Relaxed structures: TaP2

In TaP2, every Ta atom was replaced by Nb or W. Each began in the structure of TaP2, and the atoms and the lattice relaxed within its symmetry.

TaP2 (Immm), relaxed in r2SCAN (our DFT code):
{"group": "Immm", "cell": {"a": 3.366, "b": 4.75, "c": 12.119}, "sites": [["P", "4g", 0, 0.2319, 0], ["P", "4j", 0, 0.5, 0.2844], ["Ta", "4i", 0, 0, 0.3755]]}

TaP2 (Immm), relaxed in PBEsol (our DFT code):
{"group": "Immm", "cell": {"a": 3.324, "b": 4.739, "c": 12.007}, "sites": [["P", "4g", 0, 0.2318, 0], ["P", "4j", 0, 0.5, 0.2864], ["Ta", "4i", 0, 0, 0.3754]]}

TaP2 (Immm), relaxed in WC (GPAW):
{"group": "Immm", "cell": {"a": 3.337, "b": 4.75, "c": 12.033}, "sites": [["P", "4g", 0, 0.2317, 0], ["P", "4j", 0, 0.5, 0.2863], ["Ta", "4i", 0, 0, 0.3753]]}

TaP2 (Immm), relaxed in r2SCAN+rVV10 (our DFT code):
{"group": "Immm", "cell": {"a": 3.355, "b": 4.747, "c": 12.079}, "sites": [["P", "4g", 0, 0.2316, 0], ["P", "4j", 0, 0.5, 0.285], ["Ta", "4i", 0, 0, 0.3754]]}

TaP2 (Immm), relaxed in MS0 (VASP):
{"group": "Immm", "cell": {"a": 3.345, "b": 4.726, "c": 12.12}, "sites": [["P", "4g", 0, 0.2296, 0], ["P", "4j", 0, 0.5, 0.2843], ["Ta", "4i", 0, 0, 0.3762]]}

TaP2 (Immm), relaxed in HSE06 (our DFT code):
{"group": "Immm", "cell": {"a": 3.333, "b": 4.742, "c": 12.087}, "sites": [["P", "4g", 0, 0.2305, 0], ["P", "4j", 0, 0.5, 0.2856], ["Ta", "4i", 0, 0, 0.3755]]}

TaP2 (Immm), relaxed in HSEsol (our DFT code):
{"group": "Immm", "cell": {"a": 3.31, "b": 4.717, "c": 12.012}, "sites": [["P", "4g", 0, 0.2306, 0], ["P", "4j", 0, 0.5, 0.2859], ["Ta", "4i", 0, 0, 0.3757]]}

TaP2 (Immm), relaxed in vdW-DF (SIESTA):
{"group": "Immm", "cell": {"a": 3.424, "b": 4.835, "c": 12.274}, "sites": [["P", "4g", 0, 0.2321, 0], ["P", "4j", 0, 0.5, 0.2845], ["Ta", "4i", 0, 0, 0.3748]]}

NbP2 (Immm), relaxed in r2SCAN (our DFT code):
{"group": "Immm", "cell": {"a": 3.369, "b": 4.745, "c": 12.247}, "sites": [["Nb", "4i", 0, 0, 0.3762], ["P", "4g", 0, 0.2319, 0], ["P", "4j", 0, 0.5, 0.2828]]}

NbP2 (Immm), relaxed in PBEsol (our DFT code):
{"group": "Immm", "cell": {"a": 3.317, "b": 4.732, "c": 12.105}, "sites": [["Nb", "4i", 0, 0, 0.3761], ["P", "4g", 0, 0.2319, 0], ["P", "4j", 0, 0.5, 0.2852]]}

NbP2 (Immm), relaxed in WC (GPAW):
{"group": "Immm", "cell": {"a": 3.326, "b": 4.739, "c": 12.114}, "sites": [["Nb", "4i", 0, 0, 0.3761], ["P", "4g", 0, 0.2319, 0], ["P", "4j", 0, 0.5, 0.2851]]}

NbP2 (Immm), relaxed in r2SCAN+rVV10 (our DFT code):
{"group": "Immm", "cell": {"a": 3.358, "b": 4.742, "c": 12.208}, "sites": [["Nb", "4i", 0, 0, 0.3761], ["P", "4g", 0, 0.2316, 0], ["P", "4j", 0, 0.5, 0.2834]]}

NbP2 (Immm), relaxed in MS0 (VASP):
{"group": "Immm", "cell": {"a": 3.346, "b": 4.732, "c": 12.262}, "sites": [["Nb", "4i", 0, 0, 0.3768], ["P", "4g", 0, 0.2291, 0], ["P", "4j", 0, 0.5, 0.2832]]}

NbP2 (Immm), relaxed in HSE06 (our DFT code):
{"group": "Immm", "cell": {"a": 3.321, "b": 4.729, "c": 12.179}, "sites": [["Nb", "4i", 0, 0, 0.3763], ["P", "4g", 0, 0.2306, 0], ["P", "4j", 0, 0.5, 0.2843]]}

NbP2 (Immm), relaxed in HSEsol (our DFT code):
{"group": "Immm", "cell": {"a": 3.297, "b": 4.71, "c": 12.102}, "sites": [["Nb", "4i", 0, 0, 0.3764], ["P", "4g", 0, 0.2307, 0], ["P", "4j", 0, 0.5, 0.2848]]}

NbP2 (Immm), relaxed in vdW-DF (SIESTA):
{"group": "Immm", "cell": {"a": 3.424, "b": 4.834, "c": 12.434}, "sites": [["Nb", "4i", 0, 0, 0.3759], ["P", "4g", 0, 0.2321, 0], ["P", "4j", 0, 0.5, 0.2828]]}

WP2 (Immm), relaxed in r2SCAN (our DFT code):
{"group": "Immm", "cell": {"a": 3.271, "b": 4.586, "c": 11.997}, "sites": [["P", "4g", 0, 0.235, 0], ["P", "4j", 0, 0.5, 0.2837], ["W", "4i", 0, 0, 0.3771]]}

WP2 (Immm), relaxed in PBEsol (our DFT code):
{"group": "Immm", "cell": {"a": 3.209, "b": 4.587, "c": 11.97}, "sites": [["P", "4g", 0, 0.2336, 0], ["P", "4j", 0, 0.5, 0.2856], ["W", "4i", 0, 0, 0.3771]]}

WP2 (Immm), relaxed in r2SCAN+rVV10 (our DFT code):
{"group": "Immm", "cell": {"a": 3.258, "b": 4.582, "c": 11.975}, "sites": [["P", "4g", 0, 0.2347, 0], ["P", "4j", 0, 0.5, 0.2842], ["W", "4i", 0, 0, 0.3771]]}

WP2 (Immm), relaxed in MS0 (VASP):
{"group": "Immm", "cell": {"a": 3.249, "b": 4.58, "c": 11.962}, "sites": [["P", "4g", 0, 0.232, 0], ["P", "4j", 0, 0.5, 0.2843], ["W", "4i", 0, 0, 0.377]]}

WP2 (Immm), relaxed in HSE06 (our DFT code):
{"group": "Immm", "cell": {"a": 3.238, "b": 4.578, "c": 11.925}, "sites": [["P", "4g", 0, 0.2342, 0], ["P", "4j", 0, 0.5, 0.2853], ["W", "4i", 0, 0, 0.3767]]}

WP2 (Immm), relaxed in HSEsol (our DFT code):
{"group": "Immm", "cell": {"a": 3.212, "b": 4.56, "c": 11.867}, "sites": [["P", "4g", 0, 0.2341, 0], ["P", "4j", 0, 0.5, 0.2857], ["W", "4i", 0, 0, 0.3767]]}

WP2 (Immm), relaxed in vdW-DF (SIESTA):
{"group": "Immm", "cell": {"a": 3.344, "b": 4.691, "c": 12.162}, "sites": [["P", "4g", 0, 0.2344, 0], ["P", "4j", 0, 0.5, 0.284], ["W", "4i", 0, 0, 0.3762]]}

WP2 (Immm), held on the lattice of TaP2, relaxed in r2SCAN (our DFT code):
{"group": "Immm", "cell": {"a": 3.367, "b": 4.749, "c": 12.114}, "sites": [["P", "4g", 0, 0.2385, 0], ["P", "4j", 0, 0.5, 0.2826], ["W", "4i", 0, 0, 0.3768]]}

WP2 (Immm), held on the lattice of TaP2, relaxed in PBEsol (our DFT code):
{"group": "Immm", "cell": {"a": 3.324, "b": 4.739, "c": 12.007}, "sites": [["P", "4g", 0, 0.2369, 0], ["P", "4j", 0, 0.5, 0.2846], ["W", "4i", 0, 0, 0.3769]]}

WP2 (Immm), held on the lattice of TaP2, relaxed in r2SCAN+rVV10 (our DFT code):
{"group": "Immm", "cell": {"a": 3.356, "b": 4.746, "c": 12.079}, "sites": [["P", "4g", 0, 0.238, 0], ["P", "4j", 0, 0.5, 0.2831], ["W", "4i", 0, 0, 0.3768]]}

WP2 (Immm), held on the lattice of TaP2, relaxed in MS0 (VASP):
{"group": "Immm", "cell": {"a": 3.345, "b": 4.727, "c": 12.12}, "sites": [["P", "4g", 0, 0.2342, 0], ["P", "4j", 0, 0.5, 0.2827], ["W", "4i", 0, 0, 0.3769]]}

WP2 (Immm), held on the lattice of TaP2, relaxed in HSE06 (our DFT code):
{"group": "Immm", "cell": {"a": 3.336, "b": 4.739, "c": 12.087}, "sites": [["P", "4g", 0, 0.2369, 0], ["P", "4j", 0, 0.5, 0.2839], ["W", "4i", 0, 0, 0.3766]]}

WP2 (Immm), held on the lattice of TaP2, relaxed in HSEsol (our DFT code):
{"group": "Immm", "cell": {"a": 3.31, "b": 4.717, "c": 12.013}, "sites": [["P", "4g", 0, 0.2367, 0], ["P", "4j", 0, 0.5, 0.2844], ["W", "4i", 0, 0, 0.3767]]}

WP2 (Immm), held on the lattice of TaP2, relaxed in vdW-DF (SIESTA):
{"group": "Immm", "cell": {"a": 3.423, "b": 4.836, "c": 12.271}, "sites": [["P", "4g", 0, 0.2381, 0], ["P", "4j", 0, 0.5, 0.283], ["W", "4i", 0, 0, 0.3758]]}
